Relaxed structures: TaNbSe5

In TaNbSe5, every Nb atom was replaced by V or Sb. Each began in the structure of TaNbSe5, and the atoms and the lattice relaxed within its symmetry.

TaVSe5 (I4mm), held on the lattice of TaNbSe5, spin-polarized, relaxed in PBEsol (GPAW):
{"group": "I4mm", "cell": {"a": 6.762, "c": 11.896}, "sites": [["Se", "2a", 0, 0, 0.997], ["Se", "8c", 0.2469, 0.2469, 0.7518], ["Ta", "2a", 0, 0, 0.1972], ["V", "2a", 0, 0, 0.7988]]}
